Ba2SrMg (F-43m)

Ba2SrMg was derived from Ba2SrCa (F-43m) by replacing Ca by Mg.

We optimised the atoms and lattice with plane-wave r2SCAN in our DFT code, keeping the symmetry. For comparison we relaxed it with the hybrid HSE06 (our DFT code).

Computing times, on virtual CPUs of a shared AMD EPYC server
Method | k-points | One run
r2SCAN (our DFT code) | 7×7×7 | 29 s on 1 CPU
rMS-RPBEl (VASP) | 7×7×7 | not given
LAK (VASP) | 7×7×7 | not given
HSE06 (our DFT code) | 6×6×6 | 82 s on 4 CPUs
HISS+SOC (our DFT code) | 6×6×6 | 1.9 min on 12 CPUs
One run is the wall time to compute the 4-atom cell from scratch, at fixed geometry with those k-points, plus any analysis of its bands, orbitals and charges, which differs between methods.

The plasma energy is the unscreened one, from the bands' slopes on the Fermi surface, which was sampled on a fine grid of its own, and not on the k-mesh. It is not the plasmon's energy, which is shifted by transitions between bands. Among metals that have been measured, Drude fits to optical data mostly come within 10% of such values for simple and noble metals. They are up to about 40% lower for transition metals and their compounds, and lower still for strongly correlated ones. The product ρλ of resistivity and mean free path follows from the Fermi surface alone, which was sampled on a fine grid of its own, and not on the k-mesh. It assumes one mean free path λ for all electrons, and gives neither ρ nor λ by itself. The smaller it is, the less resistivity a thin film's or wire's surfaces add. As a guide to real films it is rough: among metals that have been measured, fits to resistivity against thickness match it for some, and are larger for most, at times tenfold. HSE06 tends to make a metal's bands too wide and its moments too large, so a GGA is often nearer to measurement.

The crystal is cubic (F-43m). Its primitive cell in JSON:
{"lattice_angstrom": [[0.0, 4.5421, 4.5421], [4.5421, 0.0, 4.5421], [4.5421, 4.5421, 0.0]], "species": ["Mg", "Sr", "Ba", "Ba"], "fractional": [[0.25, 0.25, 0.25], [0.5, 0.5, 0.5], [0.0, 0.0, 0.0], [0.75, 0.75, 0.75]]}

Property | r2SCAN | HSE06
Formation energy (eV/atom) | 0.036 | 0.055
Volume per atom (Å³) | 46.85 | 48.53
Drude plasma energy (mean over directions), in eV | 1.86 | n/a
Resistivity times mean free path, ρλ (mean over directions), in 10⁻¹⁶ Ω m² | 49.7 | n/a

It has no band gap in r2SCAN, and the states at the Fermi level are mainly Ba d and Ba s. It has none in HSE06 or HISS+SOC either. PBEsol in our DFT code disagrees on the resistivity times mean free path, ρλ (mean over directions), giving 32.7 × 10⁻¹⁶ Ω m².

At 0 K, PBEsol in our DFT code finds an imaginary vibration in a supercell of 32 atoms, which may only come from too few k-points, though HSE06 finds no imaginary vibration at the zone centre. In r2SCAN it is unstable against its elements.